Relaxed structures: TaWS4

One point defect at a time was put into TaWS4: S vacancy (next to 3 W); W vacancy. The perfect cell has 24 atoms. Its lattice was held, and the atoms relaxed.

A neutral S vacancy (next to 3 W) in TaWS4 (P-6m2), 24-atom cell, relaxed in PBE+D3(BJ) (VASP):
{"group": "P3m1", "cell": {"a": 6.455, "c": 12.03}, "sites": [["S", "1a", 0, 0, 0.6275], ["S", "1c", "2/3", "1/3", 0.1329], ["S", "1c", "2/3", "1/3", 0.8682], ["S", "3d", 0.0065, 0.5032, 0.6272], ["S", "3d", 0.1665, 0.333, 0.8684], ["S", "3d", 0.1668, 0.3337, 0.133], ["S", "3d", 0.5012, 0.0024, 0.3716], ["Ta", "1a", 0, 0, 0.001], ["Ta", "3d", 0.5001, 0.0001, 0.0004], ["W", "1c", "2/3", "1/3", 0.5], ["W", "3d", 0.1633, 0.3266, 0.4991]]}
